ZrPd2NiSi4 (Pm)

The starting structure is that of NiSi (Pnma), with 1/2 of the Ni replaced by Pd and 1/4 of the Ni replaced by Zr in one ordered arrangement.

r2SCAN: meta-GGA DFT (VASP), gave the structure
PBEsol: plane-wave DFT (VASP), relaxed for itself
MACE-MPA-0: machine-learned potential, relaxed for itself

Computing times, on virtual CPUs of a shared Intel Xeon server
Method | k-points | One run
r2SCAN (VASP) | 7×11×7 | not given
r2SCAN (GPAW) | 7×11×7 | 11 min on 8 CPUs
PBEsol (VASP) | 7×11×7 | not given
MS-B86bl (VASP) | 7×11×7 | not given
MACE-MPA-0 | n/a | under 1 s on 1 CPU
One run is the wall time to compute the 8-atom cell from scratch, at fixed geometry with those k-points, plus any analysis of its bands, orbitals and charges, which differs between methods.

A machine-learned potential finds that this structure, once disturbed, distorts and gains at least 13 meV per atom. The properties listed below are for a state with no moment on Ni. The density of states is a broadened average over interpolated bands, and can be 20% or more from the value at the Fermi level itself.

The crystal is monoclinic (Pm). Its primitive cell in POSCAR format:
ZrPd2NiSi4
1.0
0 1.141 5.5309
3.7065 0 0
0 5.8025 -0.0065
Si Ni Zr Pd
4 1 1 2
Direct
0.8699 0.5 0.5795
0.0933 0 0.3153
0.3334 0.5 0.9222
0.7058 0 0.1166
0.9509 0.5 0.1666
0.4072 0.5 0.391
0.5771 0 0.7271
0.0624 0 0.7817

Property | r2SCAN | PBEsol | MACE-MPA-0
Formation energy (eV/atom) | −0.464 | −0.579 | −0.513
Volume per atom (Å³) | 14.87 | 14.47 | 14.80
Bulk modulus (GPa) | n/a | n/a | 130
Density of states at E_F (states/eV per atom) | 0.35 | 0.36 | n/a

It has no band gap in r2SCAN.

At 0 K, MACE-MPA-0 finds no imaginary vibration in a supercell of 64 atoms.